Relaxed structures: Y2Rh3Si

In Y2Rh3Si, every Rh atom was replaced by Cu, Pt or Au. Each began in the structure of Y2Rh3Si, and the atoms and the lattice relaxed within its symmetry.

Y2Rh3Si (R-3m), relaxed in LDA (VASP):
{"group": "R-3m", "cell": {"a": 5.463, "c": 11.475}, "sites": [["Rh", "9d", 0, 0.5, 0.5], ["Si", "3a", 0, 0, 0], ["Y", "6c", 0, 0, 0.3718]]}

Y2Rh3Si (R-3m), relaxed in OFR2 (VASP):
{"group": "R-3m", "cell": {"a": 5.511, "c": 11.582}, "sites": [["Rh", "9d", 0, 0.5, 0.5], ["Si", "3a", 0, 0, 0], ["Y", "6c", 0, 0, 0.3712]]}

Y2Rh3Si (R-3m), relaxed in r2SCAN+SOC (our DFT code):
{"group": "R-3m", "cell": {"a": 5.553, "c": 11.597}, "sites": [["Rh", "9d", 0, 0.5, 0.5], ["Si", "3a", 0, 0, 0], ["Y", "6c", 0, 0, 0.3705]]}

Y2Rh3Si (R-3m), relaxed in HSE06 (our DFT code):
{"group": "R-3m", "cell": {"a": 5.57, "c": 11.451}, "sites": [["Rh", "9d", 0, 0.5, 0.5], ["Si", "3a", 0, 0, 0], ["Y", "6c", 0, 0, 0.3689]]}

Y2Rh3Si (R-3m), relaxed in HSE12s (our DFT code):
{"group": "R-3m", "cell": {"a": 5.564, "c": 11.411}, "sites": [["Rh", "9d", 0, 0.5, 0.5], ["Si", "3a", 0, 0, 0], ["Y", "6c", 0, 0, 0.3685]]}

Y2Rh3Si (R-3m), relaxed in optB88-vdW (CP2K):
{"group": "R-3m", "cell": {"a": 5.586, "c": 11.684}, "sites": [["Rh", "9d", 0, 0.5, 0.5], ["Si", "3a", 0, 0, 0], ["Y", "6c", 0, 0, 0.3707]]}

Y2Cu3Si (R-3m), relaxed in PBEsol (our DFT code):
{"group": "R-3m", "cell": {"a": 5.186, "c": 12.587}, "sites": [["Cu", "9d", 0, 0.5, 0.5], ["Si", "3a", 0, 0, 0], ["Y", "6c", 0, 0, 0.3743]]}

Y2Cu3Si (R-3m), relaxed in LDA (VASP):
{"group": "R-3m", "cell": {"a": 5.137, "c": 12.458}, "sites": [["Cu", "9d", 0, 0.5, 0.5], ["Si", "3a", 0, 0, 0], ["Y", "6c", 0, 0, 0.3746]]}

Y2Cu3Si (R-3m), relaxed in r2SCAN+SOC (our DFT code):
{"group": "R-3m", "cell": {"a": 5.234, "c": 12.676}, "sites": [["Cu", "9d", 0, 0.5, 0.5], ["Si", "3a", 0, 0, 0], ["Y", "6c", 0, 0, 0.374]]}

Y2Cu3Si (R-3m), relaxed in HSE06 (our DFT code):
{"group": "R-3m", "cell": {"a": 5.272, "c": 12.815}, "sites": [["Cu", "9d", 0, 0.5, 0.5], ["Si", "3a", 0, 0, 0], ["Y", "6c", 0, 0, 0.3733]]}

Y2Cu3Si (R-3m), relaxed in HSE12s (our DFT code):
{"group": "R-3m", "cell": {"a": 5.274, "c": 12.994}, "sites": [["Cu", "9d", 0, 0.5, 0.5], ["Si", "3a", 0, 0, 0], ["Y", "6c", 0, 0, 0.3727]]}

Y2Pt3Si (R-3m), relaxed in PBEsol (our DFT code):
{"group": "R-3m", "cell": {"a": 5.448, "c": 12.342}, "sites": [["Pt", "9d", 0, 0.5, 0.5], ["Si", "3a", 0, 0, 0], ["Y", "6c", 0, 0, 0.3752]]}

Y2Pt3Si (R-3m), relaxed in LDA (VASP):
{"group": "R-3m", "cell": {"a": 5.418, "c": 12.262}, "sites": [["Pt", "9d", 0, 0.5, 0.5], ["Si", "3a", 0, 0, 0], ["Y", "6c", 0, 0, 0.3757]]}

Y2Pt3Si (R-3m), relaxed in OFR2 (VASP):
{"group": "R-3m", "cell": {"a": 5.463, "c": 12.338}, "sites": [["Pt", "9d", 0, 0.5, 0.5], ["Si", "3a", 0, 0, 0], ["Y", "6c", 0, 0, 0.3747]]}

Y2Pt3Si (R-3m), relaxed in r2SCAN+SOC (our DFT code):
{"group": "R-3m", "cell": {"a": 5.486, "c": 12.381}, "sites": [["Pt", "9d", 0, 0.5, 0.5], ["Si", "3a", 0, 0, 0], ["Y", "6c", 0, 0, 0.3747]]}

Y2Pt3Si (R-3m), relaxed in HSE06 (our DFT code):
{"group": "R-3m", "cell": {"a": 5.487, "c": 12.358}, "sites": [["Pt", "9d", 0, 0.5, 0.5], ["Si", "3a", 0, 0, 0], ["Y", "6c", 0, 0, 0.3747]]}

Y2Pt3Si (R-3m), relaxed in HSE12s (our DFT code):
{"group": "R-3m", "cell": {"a": 5.482, "c": 12.341}, "sites": [["Pt", "9d", 0, 0.5, 0.5], ["Si", "3a", 0, 0, 0], ["Y", "6c", 0, 0, 0.3746]]}

Y2Pt3Si (R-3m), relaxed in optB88-vdW (CP2K):
{"group": "R-3m", "cell": {"a": 5.524, "c": 12.466}, "sites": [["Pt", "9d", 0, 0.5, 0.5], ["Si", "3a", 0, 0, 0], ["Y", "6c", 0, 0, 0.3746]]}

Y2Au3Si (R-3m), unstable to distortion according to a learned potential, relaxed in PBEsol (our DFT code):
{"group": "R-3m", "cell": {"a": 5.579, "c": 12.948}, "sites": [["Au", "9d", 0, 0.5, 0.5], ["Si", "3a", 0, 0, 0], ["Y", "6c", 0, 0, 0.3708]]}

Y2Au3Si (R-3m), unstable to distortion according to a learned potential, relaxed in LDA (VASP):
{"group": "R-3m", "cell": {"a": 5.54, "c": 12.841}, "sites": [["Au", "9d", 0, 0.5, 0.5], ["Si", "3a", 0, 0, 0], ["Y", "6c", 0, 0, 0.3712]]}

Y2Au3Si (R-3m), unstable to distortion according to a learned potential, relaxed in r2SCAN+SOC (our DFT code):
{"group": "R-3m", "cell": {"a": 5.625, "c": 12.949}, "sites": [["Au", "9d", 0, 0.5, 0.5], ["Si", "3a", 0, 0, 0], ["Y", "6c", 0, 0, 0.3708]]}

Y2Au3Si (R-3m), unstable to distortion according to a learned potential, relaxed in HSE06 (our DFT code):
{"group": "R-3m", "cell": {"a": 5.643, "c": 13.015}, "sites": [["Au", "9d", 0, 0.5, 0.5], ["Si", "3a", 0, 0, 0], ["Y", "6c", 0, 0, 0.3708]]}

Y2Au3Si (R-3m), unstable to distortion according to a learned potential, relaxed in HSE12s (our DFT code):
{"group": "R-3m", "cell": {"a": 5.642, "c": 13.051}, "sites": [["Au", "9d", 0, 0.5, 0.5], ["Si", "3a", 0, 0, 0], ["Y", "6c", 0, 0, 0.3709]]}

Y2Pt3Si (R-3m), held on the lattice of Y2Rh3Si, relaxed in r2SCAN (our DFT code):
{"group": "R-3m", "cell": {"a": 5.555, "c": 11.59}, "sites": [["Pt", "9d", 0, 0.5, 0.5], ["Si", "3a", 0, 0, 0], ["Y", "6c", 0, 0, 0.375]]}

Y2Pt3Si (R-3m), held on the lattice of Y2Rh3Si, relaxed in PBEsol (our DFT code):
{"group": "R-3m", "cell": {"a": 5.501, "c": 11.557}, "sites": [["Pt", "9d", 0, 0.5, 0.5], ["Si", "3a", 0, 0, 0], ["Y", "6c", 0, 0, 0.376]]}

Y2Pt3Si (R-3m), held on the lattice of Y2Rh3Si, relaxed in LDA (VASP):
{"group": "R-3m", "cell": {"a": 5.462, "c": 11.475}, "sites": [["Pt", "9d", 0, 0.5, 0.5], ["Si", "3a", 0, 0, 0], ["Y", "6c", 0, 0, 0.3769]]}

Y2Pt3Si (R-3m), held on the lattice of Y2Rh3Si, relaxed in r2SCAN+SOC (our DFT code):
{"group": "R-3m", "cell": {"a": 5.553, "c": 11.597}, "sites": [["Pt", "9d", 0, 0.5, 0.5], ["Si", "3a", 0, 0, 0], ["Y", "6c", 0, 0, 0.3749]]}

Y2Pt3Si (R-3m), held on the lattice of Y2Rh3Si, relaxed in HSE06 (our DFT code):
{"group": "R-3m", "cell": {"a": 5.569, "c": 11.451}, "sites": [["Pt", "9d", 0, 0.5, 0.5], ["Si", "3a", 0, 0, 0], ["Y", "6c", 0, 0, 0.3745]]}

Y2Pt3Si (R-3m), held on the lattice of Y2Rh3Si, relaxed in HSE12s (our DFT code):
{"group": "R-3m", "cell": {"a": 5.563, "c": 11.411}, "sites": [["Pt", "9d", 0, 0.5, 0.5], ["Si", "3a", 0, 0, 0], ["Y", "6c", 0, 0, 0.3745]]}
